Relaxed structures: CrB

Films of CrB with (001) faces were cut to different thicknesses. Each has the bulk's composition, and bare surfaces. The in-plane lattice was held at the bulk's, and all atoms relaxed.

The (001) surface of CrB (Cmcm), 11.6 Å film, spin-polarized, relaxed in PBEsol:
16
Lattice="2.8934 0 0 -1.4467 3.8864 0 0 0 23.1286" pbc="T T F"
B 1.447 0.467 6.498
Cr 1.447 2.765 6.597
Cr 0 1.14 7.945
B 0 3.38 7.941
B 1.447 0.503 9.396
Cr 1.447 2.752 9.388
Cr 0 1.133 10.836
B 0 3.374 10.841
B 1.447 0.512 12.288
Cr 1.447 2.754 12.293
Cr 0 1.134 13.74
B 0 3.384 13.733
B 1.447 0.506 15.188
Cr 1.447 2.746 15.184
Cr 0 1.122 16.532
B 0 3.419 16.631

The (001) surface of CrB (Cmcm), 14.5 Å film, spin-polarized, relaxed in PBEsol:
20
Lattice="2.8934 0 0 -1.4467 3.8864 0 0 0 26.0225" pbc="T T F"
B 1.447 0.468 6.498
Cr 1.447 2.766 6.596
Cr 0 1.14 7.945
B 0 3.38 7.94
B 1.447 0.503 9.397
Cr 1.447 2.752 9.388
Cr 0 1.133 10.839
B 0 3.374 10.84
B 1.447 0.506 12.286
Cr 1.447 2.754 12.293
Cr 0 1.132 13.73
B 0 3.381 13.737
B 1.447 0.513 15.182
Cr 1.447 2.754 15.184
Cr 0 1.134 16.634
B 0 3.383 16.626
B 1.447 0.507 18.082
Cr 1.447 2.747 18.078
Cr 0 1.121 19.427
B 0 3.418 19.524
